Relaxed structures from a DFT study of Re on Hf's site in HfO2 (Pca21)

They can include metastable forms and reference structures, such as a clean host or a free molecule. Learned potentials proposed many of the starting structures, and made any amorphous part.

A periodic cell (Hf31O64Re, charge +3), relaxed in r2SCAN:
96
Lattice="10.4923 0 0 5.2462 -10.0601 0 5.2462 0 -10.1175" pbc="T T T"
Hf 15.937 -8.886 -10.091
Hf 13.315 -6.185 -10.088
Hf 10.679 -3.9 -10.108
Hf 8.128 -1.245 -10.064
Hf 13.275 -1.21 -10.116
Hf 18.439 -6.174 -10.047
O 19.98 -9.845 -8.955
O 14.515 -4.84 -8.858
O 6.708 -0.131 -8.913
O 14.612 -9.9 -8.829
O 11.895 -5.244 -8.834
O 17.134 -5.189 -8.841
O 9.275 -4.844 -8.85
O 12.015 -0.13 -8.816
O 11.137 -7.949 -8.478
O 16.439 -7.838 -8.326
O 8.568 -7.192 -8.295
O 13.801 -7.209 -8.309
O 5.973 -2.833 -8.33
O 11.211 -2.841 -8.344
O 8.597 -2.163 -8.279
O 13.838 -2.132 -8.319
Hf 13.005 -8.904 -7.574
Hf 10.304 -6.18 -7.568
Hf 15.543 -6.186 -7.554
Hf 7.696 -3.844 -7.561
Hf 12.933 -3.835 -7.581
Hf 5.1 -1.205 -7.55
Hf 18.146 -8.805 -7.496
Hf 10.372 -1.182 -7.531
O 9.067 -9.873 -6.374
O 6.468 -0.178 -6.351
O 14.317 -9.862 -6.301
O 6.45 -5.203 -6.321
O 11.691 -5.197 -6.319
O 9.089 -4.843 -6.333
O 14.304 -4.834 -6.322
O 11.677 -0.15 -6.258
O 12.364 -7.846 -5.87
O 9.757 -7.22 -5.812
O 15.013 -7.2 -5.765
O 7.154 -2.846 -5.784
O 12.391 -2.819 -5.813
O 4.537 -2.157 -5.784
O 9.78 -2.168 -5.76
O 7.123 -7.86 -5.742
Hf 10.664 -8.886 -5.074
Hf 8.048 -6.184 -5.057
Hf 13.266 -6.199 -5.061
Hf 5.41 -3.836 -5.058
Hf 8.031 -1.171 -5.051
Hf 15.881 -8.864 -4.989
Hf 10.67 -3.848 -5.047
Hf 13.277 -1.163 -5.048
O 9.274 -9.852 -3.806
O 14.508 -9.885 -3.761
O 6.643 -5.224 -3.797
O 11.914 -5.215 -3.78
O 9.277 -4.844 -3.796
O 14.524 -4.824 -3.804
O 6.642 -0.185 -3.805
O 11.915 -0.198 -3.712
O 11.218 -7.867 -3.287
O 11.212 -2.865 -3.25
O 3.338 -2.185 -3.272
O 5.971 -7.884 -3.195
O 8.572 -7.199 -3.249
O 13.859 -7.218 -3.249
O 5.958 -2.868 -3.242
O 8.567 -2.179 -3.238
Hf 5.097 -6.156 -2.616
Hf 7.74 -8.871 -2.538
Hf 12.919 -8.867 -2.537
Hf 10.323 -6.196 -2.524
Hf 7.698 -3.865 -2.525
Hf 12.953 -3.861 -2.518
Hf 5.066 -1.185 -2.538
Hf 10.287 -1.218 -2.548
O 9.037 -9.927 -1.256
O 3.832 -4.999 -1.256
O 9.078 -4.846 -1.259
O 6.468 -0.197 -1.254
O 14.379 -9.794 -1.204
O 6.453 -5.309 -1.25
O 11.676 -5.201 -1.242
O 1.065 -0.102 -1.18
O 12.434 -7.857 -0.742
O 9.738 -7.255 -0.749
O 7.176 -2.897 -0.711
O 1.909 -2.825 -0.744
O 4.548 -2.243 -0.75
O 9.772 -2.158 -0.744
O 7.119 -7.998 -0.599
O 4.625 -7.445 -0.586
Re 5.455 -8.92 -0.003
Hf 10.647 -3.834 -0.003

A periodic cell (Hf31O64Re, charge +1, atomic moments summing to 1.9 μB), relaxed in r2SCAN:
96
Lattice="10.4923 0 0 5.2462 -10.0601 0 5.2462 0 -10.1175" pbc="T T T"
Re 10.697 -8.913 -10.088
Hf 15.914 -8.891 -10.108
Hf 13.285 -6.199 -10.1
Hf 18.518 -6.219 -10.08
Hf 10.674 -3.865 -10.102
Hf 15.906 -3.856 -10.112
Hf 8.07 -1.2 -10.098
Hf 13.293 -1.173 -10.112
O 19.811 -9.829 -8.883
O 14.525 -4.844 -8.85
O 6.639 -0.167 -8.88
O 14.541 -9.88 -8.845
O 11.908 -5.218 -8.839
O 17.153 -5.21 -8.85
O 9.288 -4.837 -8.842
O 11.928 -0.174 -8.841
O 11.177 -7.898 -8.438
O 16.44 -7.874 -8.317
O 8.564 -7.182 -8.272
O 13.808 -7.208 -8.307
O 11.2 -2.852 -8.306
O 5.956 -2.849 -8.31
O 8.571 -2.162 -8.298
O 13.823 -2.146 -8.308
Hf 12.97 -8.898 -7.58
Hf 18.181 -8.866 -7.562
Hf 10.312 -6.184 -7.578
Hf 15.562 -6.199 -7.573
Hf 7.694 -3.855 -7.573
Hf 12.942 -3.845 -7.575
Hf 5.074 -1.177 -7.577
Hf 10.337 -1.175 -7.564
O 9.07 -9.88 -6.338
O 14.314 -9.872 -6.318
O 6.448 -5.213 -6.319
O 11.694 -5.205 -6.32
O 9.079 -4.848 -6.323
O 14.314 -4.844 -6.316
O 6.456 -0.182 -6.339
O 11.691 -0.177 -6.299
O 7.154 -7.881 -5.771
O 12.382 -7.862 -5.839
O 9.781 -7.213 -5.794
O 15.022 -7.211 -5.781
O 7.164 -2.859 -5.771
O 12.406 -2.846 -5.782
O 4.54 -2.174 -5.78
O 9.785 -2.172 -5.771
Hf 10.664 -8.888 -5.055
Hf 8.041 -6.201 -5.05
Hf 13.284 -6.204 -5.054
Hf 15.906 -8.879 -5.035
Hf 5.416 -3.854 -5.045
Hf 10.667 -3.853 -5.045
Hf 8.039 -1.178 -5.046
Hf 13.289 -1.175 -5.046
O 9.29 -9.873 -3.797
O 14.532 -9.882 -3.783
O 6.661 -5.223 -3.784
O 11.918 -5.216 -3.789
O 14.542 -4.852 -3.784
O 9.289 -4.845 -3.79
O 6.665 -0.179 -3.799
O 11.918 -0.198 -3.752
O 5.967 -7.883 -3.253
O 11.217 -7.876 -3.265
O 3.343 -2.188 -3.253
O 8.581 -7.208 -3.25
O 13.84 -7.214 -3.249
O 5.964 -2.857 -3.245
O 11.21 -2.86 -3.242
O 8.582 -2.169 -3.232
Hf 7.706 -8.877 -2.526
Hf 12.949 -8.878 -2.523
Hf 5.093 -6.209 -2.529
Hf 10.323 -6.202 -2.52
Hf 7.701 -3.858 -2.516
Hf 12.953 -3.869 -2.517
Hf 5.079 -1.178 -2.528
Hf 10.319 -1.184 -2.525
O 9.066 -9.898 -1.264
O 6.456 -5.233 -1.253
O 11.691 -5.215 -1.256
O 9.076 -4.848 -1.256
O 6.475 -0.193 -1.264
O 14.38 -9.826 -1.235
O 3.832 -4.915 -1.25
O 1.168 -0.136 -1.216
O 7.115 -7.91 -0.703
O 12.397 -7.88 -0.725
O 4.559 -7.299 -0.66
O 9.751 -7.23 -0.731
O 7.169 -2.862 -0.708
O 1.914 -2.845 -0.73
O 4.54 -2.197 -0.726
O 9.783 -2.167 -0.722

A periodic cell (Hf31O64Re, charge -1, atomic moments summing to 2 μB), relaxed in r2SCAN:
96
Lattice="10.4923 0 0 5.2462 -10.0601 0 5.2462 0 -10.1175" pbc="T T T"
Hf 15.896 -8.868 -10.11
Hf 13.303 -6.157 -10.113
Hf 18.583 -6.25 -10.089
Hf 15.926 -3.866 -10.11
Hf 10.662 -3.846 -10.109
Hf 13.296 -1.16 -10.111
Re 11.003 -8.814 -9.867
O 14.529 -9.883 -8.885
O 19.849 -9.858 -8.902
O 17.162 -5.237 -8.851
O 11.925 -0.173 -8.854
O 11.9 -5.229 -8.832
O 9.283 -4.813 -8.833
O 14.529 -4.827 -8.841
O 6.649 -0.316 -8.783
O 16.439 -7.893 -8.291
O 8.556 -7.164 -8.257
O 13.816 -7.192 -8.322
O 5.938 -2.893 -8.284
O 11.213 -2.85 -8.313
O 8.582 -2.179 -8.312
O 13.821 -2.161 -8.273
O 11.106 -7.896 -8.046
Hf 12.915 -8.874 -7.609
Hf 18.221 -8.881 -7.602
Hf 15.57 -6.202 -7.581
Hf 7.685 -3.852 -7.583
Hf 12.943 -3.852 -7.562
Hf 5.067 -1.179 -7.587
Hf 10.321 -1.166 -7.597
Hf 10.291 -6.138 -7.525
O 14.329 -9.872 -6.366
O 9.083 -9.872 -6.34
O 6.444 -5.221 -6.311
O 11.692 -5.19 -6.294
O 9.057 -4.83 -6.299
O 14.318 -4.844 -6.305
O 6.455 -0.186 -6.306
O 11.713 -0.194 -6.334
O 7.181 -7.897 -5.784
O 15.037 -7.204 -5.786
O 7.158 -2.854 -5.776
O 12.409 -2.848 -5.765
O 4.535 -2.175 -5.753
O 9.792 -2.168 -5.801
O 12.439 -7.89 -5.724
O 9.786 -7.169 -5.714
Hf 10.676 -8.87 -5.062
Hf 15.911 -8.894 -5.085
Hf 8.043 -1.16 -5.073
Hf 13.29 -1.166 -5.053
Hf 8.03 -6.21 -5.032
Hf 13.308 -6.208 -5.015
Hf 5.419 -3.859 -5.031
Hf 10.661 -3.824 -5.012
O 9.28 -9.865 -3.811
O 14.534 -9.863 -3.844
O 6.682 -5.202 -3.776
O 11.925 -5.21 -3.781
O 14.559 -4.859 -3.762
O 9.298 -4.85 -3.782
O 6.658 -0.197 -3.788
O 11.896 -0.202 -3.79
O 5.954 -7.876 -3.31
O 8.6 -2.199 -3.308
O 11.184 -7.886 -3.243
O 8.571 -7.196 -3.231
O 13.831 -7.202 -3.204
O 11.199 -2.857 -3.22
O 5.955 -2.844 -3.241
O 3.323 -2.175 -3.246
Hf 7.67 -8.882 -2.547
Hf 12.935 -8.902 -2.522
Hf 5.104 -6.257 -2.454
Hf 10.332 -6.199 -2.524
Hf 12.955 -3.866 -2.506
Hf 7.704 -3.835 -2.526
Hf 5.064 -1.16 -2.533
Hf 10.292 -1.14 -2.49
O 8.892 -0.006 -1.409
O 9.031 -9.868 -1.282
O 6.466 -5.17 -1.253
O 11.71 -5.219 -1.264
O 9.086 -4.826 -1.262
O 6.358 -0.16 -1.253
O 3.837 -4.873 -1.239
O 1.17 -0.126 -1.239
O 7.198 -7.78 -0.823
O 12.428 -7.9 -0.702
O 9.807 -7.177 -0.709
O 1.922 -2.856 -0.713
O 7.159 -2.831 -0.726
O 4.524 -2.182 -0.729
O 9.797 -2.203 -0.705
O 4.634 -7.223 -0.634
Hf 2.794 -1.169 -0.006

A periodic cell (Hf31O64Re, charge -3), relaxed in r2SCAN:
96
Lattice="10.4923 0 0 5.2462 -10.0601 0 5.2462 0 -10.1175" pbc="T T T"
Hf 15.885 -3.89 -10.113
Hf 13.16 -6.373 -10.005
Re 11.263 -8.681 -9.807
O 14.548 -9.904 -8.912
O 19.831 -9.861 -8.902
O 17.15 -5.237 -8.859
O 9.264 -4.814 -8.859
O 11.921 -0.182 -8.89
O 11.866 -5.221 -8.806
O 14.505 -4.848 -8.839
O 6.638 -0.355 -8.775
O 16.43 -7.905 -8.301
O 8.547 -7.156 -8.271
O 5.92 -2.905 -8.287
O 11.21 -2.857 -8.315
O 8.575 -2.187 -8.324
O 13.818 -2.178 -8.287
O 13.808 -7.148 -8.166
O 11.032 -7.996 -7.796
Hf 18.242 -8.901 -7.651
Hf 12.872 -8.872 -7.618
Hf 15.58 -6.194 -7.585
Hf 12.952 -3.879 -7.584
Hf 7.682 -3.845 -7.606
Hf 5.06 -1.159 -7.614
Hf 10.306 -1.184 -7.624
Hf 10.296 -6.172 -7.547
O 9.088 -9.879 -6.358
O 14.342 -9.898 -6.392
O 11.733 -0.218 -6.393
O 6.454 -5.23 -6.307
O 11.713 -5.228 -6.291
O 9.071 -4.836 -6.324
O 14.335 -4.83 -6.3
O 6.466 -0.221 -6.296
O 7.197 -7.917 -5.823
O 15.056 -7.193 -5.778
O 7.166 -2.871 -5.781
O 12.409 -2.876 -5.78
O 4.541 -2.187 -5.767
O 9.796 -2.186 -5.806
O 9.79 -7.144 -5.685
O 12.478 -7.927 -5.615
Hf 15.903 -8.914 -5.154
Hf 10.686 -8.858 -5.09
Hf 8.044 -1.173 -5.081
Hf 13.295 -1.191 -5.099
Hf 8.03 -6.218 -5.05
Hf 13.326 -6.205 -5.004
Hf 5.424 -3.869 -5.023
Hf 10.666 -3.857 -5.026
O 9.28 -9.892 -3.862
O 14.528 -9.87 -3.87
O 11.871 -0.236 -3.875
O 6.708 -5.203 -3.766
O 11.927 -5.214 -3.774
O 9.302 -4.861 -3.788
O 14.58 -4.883 -3.763
O 6.653 -0.203 -3.798
O 5.932 -7.891 -3.423
O 8.579 -7.225 -3.293
O 3.307 -2.181 -3.273
O 8.572 -2.209 -3.308
O 11.152 -7.905 -3.208
O 13.826 -7.199 -3.181
O 11.177 -2.862 -3.242
O 5.939 -2.846 -3.245
Hf 7.651 -8.92 -2.654
Hf 12.925 -8.902 -2.545
Hf 10.273 -6.215 -2.494
Hf 7.706 -3.857 -2.485
Hf 12.93 -3.848 -2.493
Hf 5.056 -1.162 -2.55
Hf 10.29 -1.136 -2.51
Hf 5.132 -6.307 -2.431
O 14.145 -10.052 -1.429
O 9.039 -9.821 -1.338
O 11.675 -5.226 -1.262
O 9.041 -4.874 -1.26
O 3.8 -4.841 -1.256
O 6.365 -0.172 -1.278
O 1.184 -0.14 -1.329
O 6.399 -5.126 -1.24
O 7.114 -7.689 -1.149
O 4.495 -2.151 -0.753
O 12.413 -7.903 -0.711
O 4.605 -7.174 -0.652
O 9.749 -7.207 -0.654
O 1.884 -2.836 -0.727
O 7.141 -2.81 -0.719
O 9.776 -2.219 -0.732
Hf 10.65 -8.89 -0.018
Hf 13.346 -6.247 -0.001
Hf 5.377 -3.815 -0.005
Hf 2.725 -1.055 -0.04
Hf 8.069 -1.143 -0.008

A periodic cell (Hf31O64Re, charge -2, atomic moments summing to 1 μB), relaxed in r2SCAN:
96
Lattice="10.4923 0 0 5.2462 -10.0601 0 5.2462 0 -10.1175" pbc="T T T"
Hf 13.189 -6.299 -10.057
Hf 18.575 -6.242 -10.11
Hf 15.888 -3.888 -10.113
Hf 10.639 -3.837 -10.115
Re 11.104 -8.692 -9.847
O 14.528 -9.89 -8.908
O 19.83 -9.833 -8.909
O 17.148 -5.234 -8.858
O 9.265 -4.812 -8.85
O 11.915 -0.18 -8.88
O 11.871 -5.222 -8.811
O 14.508 -4.836 -8.839
O 6.643 -0.294 -8.807
O 16.43 -7.899 -8.304
O 8.547 -7.157 -8.271
O 5.933 -2.885 -8.299
O 11.208 -2.853 -8.316
O 8.57 -2.178 -8.329
O 13.819 -2.159 -8.286
O 13.799 -7.164 -8.238
O 11.052 -7.981 -7.869
Hf 12.895 -8.879 -7.614
Hf 18.231 -8.895 -7.636
Hf 15.568 -6.198 -7.588
Hf 12.947 -3.863 -7.576
Hf 7.68 -3.849 -7.597
Hf 10.312 -1.175 -7.617
Hf 5.065 -1.15 -7.623
Hf 10.29 -6.162 -7.538
O 9.088 -9.877 -6.357
O 14.339 -9.889 -6.385
O 11.725 -0.211 -6.374
O 6.445 -5.226 -6.313
O 11.702 -5.216 -6.293
O 9.063 -4.837 -6.314
O 14.324 -4.838 -6.305
O 6.468 -0.22 -6.311
O 7.189 -7.911 -5.811
O 15.043 -7.204 -5.79
O 7.166 -2.871 -5.779
O 12.409 -2.869 -5.773
O 4.542 -2.184 -5.775
O 9.794 -2.183 -5.812
O 12.464 -7.924 -5.661
O 9.787 -7.157 -5.699
Hf 10.682 -8.868 -5.088
Hf 15.906 -8.91 -5.128
Hf 8.049 -1.174 -5.078
Hf 13.298 -1.188 -5.09
Hf 8.029 -6.219 -5.042
Hf 13.312 -6.209 -5.016
Hf 5.418 -3.864 -5.033
Hf 10.661 -3.846 -5.021
O 14.533 -9.872 -3.86
O 9.285 -9.89 -3.848
O 6.693 -5.209 -3.769
O 11.922 -5.219 -3.778
O 9.298 -4.858 -3.783
O 14.568 -4.878 -3.769
O 6.655 -0.206 -3.801
O 11.881 -0.233 -3.844
O 5.939 -7.889 -3.383
O 8.575 -7.223 -3.277
O 3.317 -2.187 -3.269
O 8.589 -2.208 -3.304
O 11.161 -7.904 -3.226
O 13.824 -7.204 -3.196
O 5.948 -2.85 -3.248
O 11.185 -2.862 -3.232
Hf 7.665 -8.923 -2.625
Hf 12.928 -8.905 -2.542
Hf 5.116 -6.285 -2.455
Hf 10.286 -6.22 -2.506
Hf 7.705 -3.854 -2.501
Hf 12.937 -3.863 -2.51
Hf 5.062 -1.167 -2.549
Hf 10.3 -1.135 -2.495
O 14.148 -10.055 -1.422
O 9.036 -9.862 -1.315
O 11.677 -5.227 -1.264
O 3.806 -4.858 -1.255
O 9.037 -4.874 -1.254
O 6.366 -0.173 -1.275
O 1.203 -0.124 -1.278
O 6.416 -5.155 -1.241
O 7.153 -7.748 -1.049
O 12.415 -7.901 -0.714
O 4.607 -7.192 -0.651
O 9.761 -7.208 -0.677
O 1.899 -2.853 -0.726
O 7.147 -2.822 -0.724
O 4.506 -2.174 -0.745
O 9.783 -2.213 -0.723
Hf 10.65 -8.886 -0.014
Hf 2.761 -1.141 -0.036
Hf 8.058 -1.147 -0.006

A periodic cell (Hf31O64Re, atomic moments summing to 2.9 μB), relaxed in r2SCAN:
96
Lattice="10.4923 0 0 5.2462 -10.0601 0 5.2462 0 -10.1175" pbc="T T T"
Hf 15.898 -8.877 -10.112
Hf 13.306 -6.16 -10.106
Hf 18.548 -6.238 -10.097
Re 10.856 -8.812 -9.947
O 14.549 -9.874 -8.857
O 19.839 -9.846 -8.926
O 17.163 -5.216 -8.852
O 11.933 -0.168 -8.855
O 11.908 -5.211 -8.84
O 9.286 -4.818 -8.842
O 14.534 -4.829 -8.848
O 6.693 -0.151 -8.841
O 16.449 -7.874 -8.307
O 8.575 -7.174 -8.278
O 13.823 -7.194 -8.307
O 5.965 -2.84 -8.322
O 11.213 -2.843 -8.33
O 8.577 -2.159 -8.312
O 13.827 -2.148 -8.287
O 11.183 -7.862 -8.202
Hf 18.204 -8.871 -7.595
Hf 15.576 -6.194 -7.578
Hf 7.694 -3.847 -7.584
Hf 12.946 -3.838 -7.569
Hf 5.075 -1.164 -7.599
Hf 10.339 -1.171 -7.591
Hf 12.994 -8.87 -7.539
Hf 10.302 -6.143 -7.547
O 9.084 -9.867 -6.353
O 14.34 -9.874 -6.333
O 6.447 -5.211 -6.32
O 11.695 -5.194 -6.307
O 9.063 -4.836 -6.313
O 14.32 -4.838 -6.315
O 6.464 -0.181 -6.331
O 11.71 -0.185 -6.327
O 7.172 -7.887 -5.784
O 12.424 -7.886 -5.755
O 9.788 -7.189 -5.755
O 15.032 -7.209 -5.788
O 7.154 -2.855 -5.785
O 12.405 -2.845 -5.778
O 4.541 -2.164 -5.784
O 9.788 -2.175 -5.804
Hf 10.664 -8.883 -5.059
Hf 15.917 -8.891 -5.059
Hf 8.044 -1.178 -5.061
Hf 13.288 -1.167 -5.063
Hf 8.036 -6.209 -5.038
Hf 13.297 -6.197 -5.034
Hf 5.413 -3.85 -5.046
Hf 10.659 -3.834 -5.024
O 9.273 -9.868 -3.808
O 14.532 -9.873 -3.831
O 6.662 -5.215 -3.79
O 11.916 -5.215 -3.788
O 9.29 -4.861 -3.792
O 14.541 -4.854 -3.782
O 6.652 -0.202 -3.799
O 11.905 -0.199 -3.79
O 5.958 -7.882 -3.272
O 11.179 -7.889 -3.258
O 3.325 -2.183 -3.265
O 8.586 -2.213 -3.306
O 8.558 -7.206 -3.228
O 13.825 -7.21 -3.235
O 5.949 -2.857 -3.248
O 11.196 -2.863 -3.233
Hf 7.673 -8.898 -2.532
Hf 12.93 -8.904 -2.529
Hf 5.082 -6.232 -2.506
Hf 10.323 -6.209 -2.525
Hf 7.699 -3.857 -2.534
Hf 12.945 -3.864 -2.52
Hf 5.059 -1.173 -2.535
Hf 10.283 -1.157 -2.505
O 14.147 -10.047 -1.39
O 9.024 -9.89 -1.272
O 6.463 -5.228 -1.257
O 11.701 -5.222 -1.265
O 3.835 -4.891 -1.252
O 9.082 -4.835 -1.266
O 6.361 -0.174 -1.258
O 1.132 -0.135 -1.254
O 7.188 -7.87 -0.693
O 12.41 -7.893 -0.718
O 4.58 -7.269 -0.683
O 9.781 -7.196 -0.719
O 1.918 -2.851 -0.731
O 7.151 -2.858 -0.74
O 4.521 -2.195 -0.732
O 9.782 -2.204 -0.717
Hf 5.419 -3.862 -0.003
Hf 10.672 -3.859 -0.006
Hf 2.8 -1.187 0.001
Hf 8.028 -1.179 -0.01

A periodic cell (Hf31O64Re, charge +2, atomic moments summing to 1 μB), relaxed in r2SCAN:
96
Lattice="10.4923 0 0 5.2462 -10.0601 0 5.2462 0 -10.1175" pbc="T T T"
Re 10.711 -8.891 -10.11
Hf 15.928 -8.889 -10.1
Hf 13.308 -6.183 -10.085
Hf 18.474 -6.196 -10.061
Hf 10.68 -3.881 -10.105
Hf 15.903 -3.84 -10.116
Hf 8.092 -1.217 -10.088
Hf 13.295 -1.183 -10.116
O 19.892 -9.823 -8.919
O 14.523 -4.845 -8.853
O 6.666 -0.15 -8.902
O 14.573 -9.888 -8.84
O 11.906 -5.225 -8.832
O 17.146 -5.2 -8.845
O 9.285 -4.838 -8.846
O 11.973 -0.151 -8.832
O 11.149 -7.925 -8.441
O 16.439 -7.857 -8.321
O 8.557 -7.176 -8.279
O 13.804 -7.209 -8.304
O 5.962 -2.841 -8.319
O 11.203 -2.844 -8.329
O 8.58 -2.161 -8.295
O 13.827 -2.138 -8.317
Hf 12.979 -8.902 -7.578
Hf 10.307 -6.185 -7.57
Hf 15.555 -6.197 -7.56
Hf 7.696 -3.845 -7.566
Hf 12.937 -3.835 -7.576
Hf 5.084 -1.18 -7.578
Hf 10.35 -1.176 -7.551
Hf 18.173 -8.838 -7.536
O 9.068 -9.877 -6.352
O 14.315 -9.864 -6.309
O 6.448 -5.209 -6.318
O 11.69 -5.201 -6.316
O 9.081 -4.844 -6.324
O 14.307 -4.838 -6.319
O 6.462 -0.182 -6.346
O 11.684 -0.164 -6.285
O 12.374 -7.854 -5.854
O 7.142 -7.874 -5.758
O 9.769 -7.215 -5.797
O 15.02 -7.204 -5.769
O 7.163 -2.853 -5.776
O 12.397 -2.834 -5.798
O 4.54 -2.166 -5.791
O 9.783 -2.171 -5.771
Hf 10.666 -8.887 -5.066
Hf 8.044 -6.196 -5.051
Hf 13.272 -6.2 -5.059
Hf 5.414 -3.84 -5.057
Hf 13.287 -1.173 -5.054
Hf 15.896 -8.873 -5.016
Hf 10.667 -3.85 -5.042
Hf 8.04 -1.175 -5.049
O 9.282 -9.863 -3.8
O 14.523 -9.882 -3.772
O 6.647 -5.227 -3.787
O 11.916 -5.215 -3.782
O 9.281 -4.846 -3.79
O 14.533 -4.835 -3.797
O 6.656 -0.182 -3.803
O 11.919 -0.201 -3.745
O 11.213 -7.872 -3.277
O 13.847 -7.213 -3.252
O 3.341 -2.187 -3.266
O 5.967 -7.887 -3.216
O 8.568 -7.203 -3.239
O 5.962 -2.863 -3.245
O 11.211 -2.86 -3.244
O 8.577 -2.175 -3.234
Hf 5.09 -6.177 -2.587
Hf 7.724 -8.893 -2.54
Hf 12.935 -8.871 -2.53
Hf 10.319 -6.204 -2.52
Hf 7.7 -3.858 -2.52
Hf 12.95 -3.863 -2.517
Hf 5.074 -1.184 -2.533
Hf 10.309 -1.194 -2.528
O 9.061 -9.909 -1.261
O 3.833 -4.968 -1.255
O 9.077 -4.843 -1.254
O 6.475 -0.197 -1.26
O 14.385 -9.799 -1.224
O 6.453 -5.294 -1.245
O 11.681 -5.211 -1.247
O 1.146 -0.114 -1.216
O 12.407 -7.865 -0.736
O 9.738 -7.243 -0.736
O 7.175 -2.882 -0.711
O 1.917 -2.842 -0.736
O 4.543 -2.223 -0.743
O 9.784 -2.159 -0.731
O 7.116 -7.985 -0.613
O 4.557 -7.405 -0.614

A periodic cell (Hf31O64Re, atomic moments summing to 2.9 μB), relaxed in r2SCAN:
96
Lattice="10.4923 0 0 5.2462 -10.0601 0 5.2462 0 -10.1175" pbc="T T T"
Hf 13.262 -6.204 -10.11
Hf 18.498 -6.207 -10.1
Re 10.655 -8.79 -9.963
O 14.501 -9.87 -8.863
O 19.742 -9.821 -8.865
O 14.496 -4.84 -8.855
O 6.594 -0.159 -8.889
O 11.885 -0.183 -8.87
O 11.876 -5.217 -8.847
O 17.123 -5.215 -8.846
O 9.25 -4.814 -8.849
O 11.181 -7.861 -8.284
O 16.413 -7.878 -8.318
O 8.546 -7.173 -8.28
O 13.791 -7.205 -8.308
O 5.919 -2.854 -8.301
O 11.173 -2.855 -8.316
O 8.528 -2.146 -8.296
O 13.797 -2.142 -8.31
Hf 12.948 -8.901 -7.583
Hf 18.153 -8.871 -7.589
Hf 15.542 -6.195 -7.58
Hf 10.269 -6.149 -7.561
Hf 7.667 -3.84 -7.582
Hf 12.919 -3.844 -7.585
Hf 5.051 -1.167 -7.591
Hf 10.296 -1.178 -7.594
O 9.052 -9.869 -6.338
O 14.309 -9.869 -6.328
O 6.421 -5.209 -6.318
O 11.671 -5.196 -6.318
O 9.046 -4.837 -6.316
O 14.29 -4.838 -6.322
O 6.441 -0.183 -6.341
O 11.675 -0.179 -6.35
O 7.138 -7.879 -5.786
O 12.391 -7.877 -5.799
O 9.771 -7.196 -5.771
O 15.01 -7.201 -5.784
O 7.145 -2.856 -5.771
O 12.39 -2.845 -5.787
O 4.525 -2.168 -5.791
O 9.773 -2.17 -5.784
Hf 10.652 -8.882 -5.058
Hf 15.898 -8.886 -5.059
Hf 13.269 -6.2 -5.05
Hf 5.398 -3.852 -5.05
Hf 8.033 -1.18 -5.052
Hf 13.271 -1.169 -5.061
Hf 8.017 -6.212 -5.042
Hf 10.65 -3.84 -5.034
O 9.273 -9.88 -3.807
O 14.518 -9.875 -3.805
O 6.648 -5.216 -3.788
O 11.902 -5.212 -3.792
O 9.275 -4.85 -3.79
O 14.528 -4.852 -3.788
O 6.653 -0.182 -3.808
O 11.893 -0.17 -3.84
O 5.941 -7.885 -3.259
O 11.195 -7.886 -3.258
O 3.321 -2.183 -3.26
O 8.568 -2.179 -3.253
O 8.556 -7.214 -3.239
O 13.816 -7.208 -3.25
O 5.941 -2.854 -3.25
O 11.193 -2.857 -3.238
Hf 7.656 -8.919 -2.518
Hf 12.952 -8.895 -2.523
Hf 5.072 -6.218 -2.521
Hf 10.299 -6.217 -2.526
Hf 7.688 -3.852 -2.525
Hf 12.932 -3.859 -2.517
Hf 5.065 -1.167 -2.538
Hf 10.333 -1.151 -2.516
O 9.109 -9.852 -1.272
O 14.345 -9.879 -1.283
O 6.439 -5.222 -1.258
O 11.673 -5.234 -1.264
O 3.815 -4.878 -1.263
O 9.055 -4.848 -1.262
O 1.329 -0.326 -1.346
O 6.463 -0.197 -1.279
O 7.091 -7.91 -0.701
O 12.389 -7.889 -0.723
O 4.516 -7.211 -0.68
O 9.741 -7.209 -0.719
O 1.925 -2.913 -0.683
O 7.146 -2.856 -0.719
O 4.516 -2.18 -0.74
O 9.775 -2.181 -0.721
Hf 10.652 -8.892 -0.012
Hf 5.399 -3.857 -0.001
Hf 10.648 -3.863 0.001
Hf 2.774 -1.168 -0.035
Hf 8.04 -1.16 -0.021
